Relaxed structures: CsFeF3

One point defect at a time was put into CsFeF3: Cs vacancy; H interstitial. The perfect cell has 35 atoms. Its lattice was held, and the atoms relaxed.

CsFeF3 (Pm-3m), spin-polarized, relaxed in r2SCAN:
{"group": "Pm-3m", "cell": {"a": 4.246}, "sites": [["Cs", "1a", 0, 0, 0], ["F", "3c", 0, 0.5, 0.5], ["Fe", "1b", 0.5, 0.5, 0.5]]}

CsFeF3 (Pm-3m), spin-polarized, relaxed in PBEsol:
{"group": "Pm-3m", "cell": {"a": 4.22}, "sites": [["Cs", "1a", 0, 0, 0], ["F", "3c", 0, 0.5, 0.5], ["Fe", "1b", 0.5, 0.5, 0.5]]}

A neutral Cs vacancy in CsFeF3 (Pm-3m), 35-atom cell, spin-polarized, relaxed in r2SCAN:
{"group": "R-3", "cell": {"a": 15.886, "c": 7.354}, "sites": [["Cs", "18f", 0.0482, 0.2383, 0.671], ["F", "9e", 0, 0.5, 0], ["F", "18f", 0.0247, 0.1168, 0.341], ["F", "18f", 0.0249, 0.619, 0.3286], ["F", "18f", 0.065, 0.8535, 0.9945], ["Fe", "3b", 0, 0, 0.5], ["Fe", "18f", 0.0466, 0.2334, 0.1674]]}

A neutral Cs vacancy in CsFeF3 (Pm-3m), 35-atom cell, spin-polarized, relaxed in PBEsol:
{"group": "R-3", "cell": {"a": 15.792, "c": 7.31}, "sites": [["Cs", "18f", 0.047, 0.2371, 0.6688], ["F", "9e", 0, 0.5, 0], ["F", "18f", 0.0226, 0.6174, 0.331], ["F", "18f", 0.0238, 0.1194, 0.3352], ["F", "18f", 0.0707, 0.8566, 0.9989], ["Fe", "3b", 0, 0, 0.5], ["Fe", "18f", 0.0467, 0.2333, 0.1643]]}

A neutral H interstitial in CsFeF3 (Pm-3m), 35-atom cell, spin-polarized, relaxed in r2SCAN:
36
Lattice="-4.2456 4.2456 4.2456 0 -8.4913 4.2456 4.2456 0 8.4913" pbc="T T T"
F 0.11 -2.164 2.134
H 0 0 2.123
Fe -2.094 2.093 2.098
Cs 0 -4.246 4.246
F -2.093 -2.11 4.233
F -2.123 2.123 4.246
Cs -0.035 0.014 4.477
F -2.091 -4.258 6.315
F -0.11 -6.327 6.357
F 2.103 -4.368 6.4
F -0.078 -2.174 6.401
Fe 2.122 -2.156 6.37
Fe -2.123 -2.123 6.368
F -2.155 0.013 6.422
F 2.123 0 6.368
Fe -2.152 2.153 6.394
F -0.149 2.187 6.439
F 2.156 -2.154 8.342
Cs -0.04 -4.238 8.51
F -2.152 -2.136 8.504
Cs -0.019 -0.041 8.48
F 2.089 -6.337 8.641
F -2.124 2.121 8.643
F 2.088 -0.125 10.544
F 0.149 2.059 10.543
Fe 2.124 -6.336 10.613
F 2.142 -4.123 10.582
Fe -2.14 -2.129 10.618
F 0 -2.123 10.614
Fe 2.14 -2.117 10.61
F -2.088 -4.12 10.685
F 2.124 -6.366 12.586
Cs 0.019 -4.204 12.748
Cs 0.04 -0.007 12.718
F 0.078 -2.072 14.827
Cs 0.035 -4.259 16.751

A neutral H interstitial in CsFeF3 (Pm-3m), 35-atom cell, spin-polarized, relaxed in PBEsol:
36
Lattice="-4.2205 4.2205 4.2205 0 -8.441 4.2205 4.2205 0 8.441" pbc="T T T"
F 0.01 -2.154 2.113
H 0 0 2.11
Fe -2.079 2.076 2.09
Cs 0 -4.221 4.22
F -2.099 -2.096 4.247
F -2.11 2.11 4.22
Cs -0.019 0.012 4.446
F -0.01 -6.287 6.328
F -2.08 -4.245 6.29
Fe -2.11 -2.11 6.331
Fe 2.119 -2.145 6.328
F 2.11 0 6.331
F -0.016 -2.148 6.36
F -2.14 0.025 6.371
Fe -2.141 2.144 6.351
F -0.049 2.156 6.378
Cs -0.007 -4.222 8.446
F -2.121 -2.124 8.415
F 2.128 -2.118 8.381
Cs -0.005 -0.018 8.434
F 2.093 -6.323 8.501
F -2.122 2.119 8.497
F 2.105 -4.166 10.549
Fe 2.121 -2.097 10.548
F 2.062 -0.035 10.529
F 0.049 2.065 10.504
Fe 2.102 -6.296 10.554
F -2.062 -4.185 10.573
Fe -2.121 -2.123 10.554
F 0 -2.11 10.551
F -2.105 -0.054 10.553
F 2.122 -6.34 12.605
Cs 0.005 -4.202 12.668
Cs 0.007 0.001 12.657
F 0.016 -2.072 14.743
Cs 0.019 -4.233 16.656
